SmYFe8B2 (P6/mmm)

The starting structure is that of LaYCo8B2 (P6/mmm), with La replaced by Sm, and Co replaced by Fe.

Method
VASP relaxed the atoms and the lattice in PBE, with PBE PAW potentials (B, Fe_pv, Y_sv, Sm_3), a 520 eV cutoff, Gaussian smearing of 0.1 eV and 6×6×4 k-points along the computed cell's own vectors. The spins are collinear and spin–orbit coupling is left out, so no moment has an orbital part. An atom's moment is the part within a sphere round it, so the atoms' moments needn't add up to the cell's. In a test, such moments on V to Ni lay typically 0.2 to 0.4 μB from measured ordered moments. In a test, a search of spin orders like the one below ended with antiparallel spins for three in four known antiferromagnets, and with parallel ones for seven in eight ferromagnets.

Computing times, on virtual CPUs of a shared Intel Xeon server
Method | k-points | Work | Runs | Total CPU time
PBE (VASP) | 6×6×4 | 1 cell of 12 atoms, relaxed | 7 | 11 h
A total includes any relaxation, mostly from another method's geometry, and further runs for band edges, spin states, other properties or references, whose cells and meshes can differ.

The 4f electrons of Sm are frozen in the core, as in Sm³⁺, so no computed moment includes theirs. By Hund's rules the free ion has 0.71 μB, from spin and orbit together, and a crystal's field can lower that. The PBE formation energy is against the pure elements, each relaxed by the same method, and has no fitted corrections. In a test on known compounds, such values lay typically 0.05 eV per atom from measured enthalpies, and over 0.18 in one case of ten. It doesn't show whether the crystal is stable against other compounds.

Structure
The crystal is hexagonal (P6/mmm). Its 12-atom cell in extended XYZ format, in Å:
12
Lattice="5.0836 0 0 -2.5418 4.4025 0 0 0 7.0405" pbc="T T T"
B 0 2.935 3.52
B 2.542 1.468 3.52
Fe 2.542 0 5.013
Fe -1.271 2.201 5.013
Fe 1.271 2.201 5.013
Fe 2.542 0 2.027
Fe -1.271 2.201 2.027
Fe 1.271 2.201 2.027
Fe 0 2.935 0
Fe 2.542 1.468 0
Y 0 0 3.52
Sm 0 0 0

Spin moments in μB, without the 4f electrons of Sm, in the same order of atoms:
PBE: −0.13 −0.13 1.94 1.94 1.94 1.94 1.94 1.94 2.51 2.51 −0.32 −0.24

Results
Net spin moment of the 12-atom cell, without the 4f electrons of Sm: PBE gives 15.29 μB
Formation energy: PBE gives −0.211 eV/atom
Volume: PBE gives 13.13 Å³ per atom

In PBE the state given has parallel spins, and no gap or one of under 0.1 eV. Its spins started with sizes of 3 μB on Fe. The crystal was first relaxed from a start with parallel spins, and two other patterns of signs were then tried at that geometry. The first state is the one given. The nearest other had antiparallel spins that cancel, and lay 25 meV per atom of Fe above it. An order that wasn't tried may lie lower. The relaxation kept the symmetry of the atoms and their starting spins. Any distortions of under 0.02 Å were then averaged out.